Relaxed structures: Ba2HfOS3

In Ba2HfOS3, every Ba atom was replaced by Ca or Pb. Each began in the structure of Ba2HfOS3, and the atoms and the lattice relaxed within its symmetry.

Ba2HfOS3 (Immm), relaxed in AM05 (VASP):
{"group": "Immm", "cell": {"a": 4.115, "b": 4.988, "c": 16.082}, "sites": [["Ba", "4i", 0, 0, 0.3549], ["Hf", "2a", 0, 0, 0], ["O", "2b", 0, 0.5, 0.5], ["S", "2d", 0, 0.5, 0], ["S", "4i", 0, 0, 0.1604]]}

Ba2HfOS3 (Immm), relaxed in LAK (VASP):
{"group": "Immm", "cell": {"a": 4.155, "b": 5.076, "c": 16.43}, "sites": [["Ba", "4i", 0, 0, 0.3536], ["Hf", "2a", 0, 0, 0], ["O", "2b", 0, 0.5, 0.5], ["S", "2d", 0, 0.5, 0], ["S", "4i", 0, 0, 0.1595]]}

Ba2HfOS3 (Immm), relaxed in MS1 (VASP):
{"group": "Immm", "cell": {"a": 4.131, "b": 5.048, "c": 16.324}, "sites": [["Ba", "4i", 0, 0, 0.3541], ["Hf", "2a", 0, 0, 0], ["O", "2b", 0, 0.5, 0.5], ["S", "2d", 0, 0.5, 0], ["S", "4i", 0, 0, 0.1595]]}

Ca2HfOS3 (Immm), unstable to distortion according to a learned potential, relaxed in PBEsol (our DFT code):
{"group": "Immm", "cell": {"a": 3.991, "b": 4.865, "c": 14.792}, "sites": [["Ca", "4i", 0, 0, 0.3542], ["Hf", "2a", 0, 0, 0], ["O", "2b", 0, 0.5, 0.5], ["S", "2d", 0, 0.5, 0], ["S", "4i", 0, 0, 0.1717]]}

Ca2HfOS3 (Immm), unstable to distortion according to a learned potential, relaxed in r2SCAN (our DFT code):
{"group": "Immm", "cell": {"a": 4.003, "b": 4.9, "c": 14.98}, "sites": [["Ca", "4i", 0, 0, 0.3533], ["Hf", "2a", 0, 0, 0], ["O", "2b", 0, 0.5, 0.5], ["S", "2d", 0, 0.5, 0], ["S", "4i", 0, 0, 0.1708]]}

Ca2HfOS3 (Immm), unstable to distortion according to a learned potential, relaxed in AM05 (VASP):
{"group": "Immm", "cell": {"a": 3.987, "b": 4.868, "c": 14.824}, "sites": [["Ca", "4i", 0, 0, 0.3542], ["Hf", "2a", 0, 0, 0], ["O", "2b", 0, 0.5, 0.5], ["S", "2d", 0, 0.5, 0], ["S", "4i", 0, 0, 0.1712]]}

Ca2HfOS3 (Immm), unstable to distortion according to a learned potential, relaxed in LAK (VASP):
{"group": "Immm", "cell": {"a": 4.004, "b": 4.929, "c": 15.064}, "sites": [["Ca", "4i", 0, 0, 0.3527], ["Hf", "2a", 0, 0, 0], ["O", "2b", 0, 0.5, 0.5], ["S", "2d", 0, 0.5, 0], ["S", "4i", 0, 0, 0.1708]]}

Ca2HfOS3 (Immm), unstable to distortion according to a learned potential, relaxed in MS1 (VASP):
{"group": "Immm", "cell": {"a": 3.996, "b": 4.906, "c": 15.099}, "sites": [["Ca", "4i", 0, 0, 0.353], ["Hf", "2a", 0, 0, 0], ["O", "2b", 0, 0.5, 0.5], ["S", "2d", 0, 0.5, 0], ["S", "4i", 0, 0, 0.1698]]}

Pb2HfOS3 (Immm), unstable to distortion according to a learned potential, relaxed in PBEsol (our DFT code):
{"group": "Immm", "cell": {"a": 3.989, "b": 4.902, "c": 15.526}, "sites": [["Hf", "2a", 0, 0, 0], ["O", "2b", 0, 0.5, 0.5], ["Pb", "4i", 0, 0, 0.3509], ["S", "2d", 0, 0.5, 0], ["S", "4i", 0, 0, 0.1668]]}

Pb2HfOS3 (Immm), unstable to distortion according to a learned potential, relaxed in r2SCAN (our DFT code):
{"group": "Immm", "cell": {"a": 4.007, "b": 4.949, "c": 15.698}, "sites": [["Hf", "2a", 0, 0, 0], ["O", "2b", 0, 0.5, 0.5], ["Pb", "4i", 0, 0, 0.35], ["S", "2d", 0, 0.5, 0], ["S", "4i", 0, 0, 0.1664]]}

Pb2HfOS3 (Immm), unstable to distortion according to a learned potential, relaxed in AM05 (VASP):
{"group": "Immm", "cell": {"a": 3.982, "b": 4.9, "c": 15.525}, "sites": [["Hf", "2a", 0, 0, 0], ["O", "2b", 0, 0.5, 0.5], ["Pb", "4i", 0, 0, 0.3513], ["S", "2d", 0, 0.5, 0], ["S", "4i", 0, 0, 0.1666]]}

Pb2HfOS3 (Immm), unstable to distortion according to a learned potential, relaxed in LAK (VASP):
{"group": "Immm", "cell": {"a": 4.029, "b": 4.996, "c": 15.917}, "sites": [["Hf", "2a", 0, 0, 0], ["O", "2b", 0, 0.5, 0.5], ["Pb", "4i", 0, 0, 0.3496], ["S", "2d", 0, 0.5, 0], ["S", "4i", 0, 0, 0.1652]]}

Pb2HfOS3 (Immm), unstable to distortion according to a learned potential, relaxed in MS1 (VASP):
{"group": "Immm", "cell": {"a": 3.99, "b": 4.953, "c": 15.741}, "sites": [["Hf", "2a", 0, 0, 0], ["O", "2b", 0, 0.5, 0.5], ["Pb", "4i", 0, 0, 0.3497], ["S", "2d", 0, 0.5, 0], ["S", "4i", 0, 0, 0.166]]}

Pb2HfOS3 (Immm), held on the lattice of Ba2HfOS3, relaxed in HSE06 (our DFT code):
{"group": "Immm", "cell": {"a": 4.13, "b": 5.039, "c": 16.254}, "sites": [["Hf", "2a", 0, 0, 0], ["O", "2b", 0, 0.5, 0.5], ["Pb", "4i", 0, 0, 0.3509], ["S", "2d", 0, 0.5, 0], ["S", "4i", 0, 0, 0.1634]]}

Pb2HfOS3 (Immm), held on the lattice of Ba2HfOS3, relaxed in PBEsol (our DFT code):
{"group": "Immm", "cell": {"a": 4.118, "b": 4.979, "c": 16.027}, "sites": [["Hf", "2a", 0, 0, 0], ["O", "2b", 0, 0.5, 0.5], ["Pb", "4i", 0, 0, 0.3513], ["S", "2d", 0, 0.5, 0], ["S", "4i", 0, 0, 0.1644]]}

Pb2HfOS3 (Immm), held on the lattice of Ba2HfOS3, relaxed in r2SCAN (our DFT code):
{"group": "Immm", "cell": {"a": 4.142, "b": 5.037, "c": 16.27}, "sites": [["Hf", "2a", 0, 0, 0], ["O", "2b", 0, 0.5, 0.5], ["Pb", "4i", 0, 0, 0.3509], ["S", "2d", 0, 0.5, 0], ["S", "4i", 0, 0, 0.1634]]}

Pb2HfOS3 (Immm), held on the lattice of Ba2HfOS3, relaxed in AM05 (VASP):
{"group": "Immm", "cell": {"a": 4.115, "b": 4.988, "c": 16.083}, "sites": [["Hf", "2a", 0, 0, 0], ["O", "2b", 0, 0.5, 0.5], ["Pb", "4i", 0, 0, 0.3521], ["S", "2d", 0, 0.5, 0], ["S", "4i", 0, 0, 0.1636]]}

Pb2HfOS3 (Immm), held on the lattice of Ba2HfOS3, relaxed in LAK (VASP):
{"group": "Immm", "cell": {"a": 4.155, "b": 5.076, "c": 16.428}, "sites": [["Hf", "2a", 0, 0, 0], ["O", "2b", 0, 0.5, 0.5], ["Pb", "4i", 0, 0, 0.3508], ["S", "2d", 0, 0.5, 0], ["S", "4i", 0, 0, 0.1624]]}

Pb2HfOS3 (Immm), held on the lattice of Ba2HfOS3, relaxed in MS1 (VASP):
{"group": "Immm", "cell": {"a": 4.131, "b": 5.049, "c": 16.323}, "sites": [["Hf", "2a", 0, 0, 0], ["O", "2b", 0, 0.5, 0.5], ["Pb", "4i", 0, 0, 0.3508], ["S", "2d", 0, 0.5, 0], ["S", "4i", 0, 0, 0.1628]]}
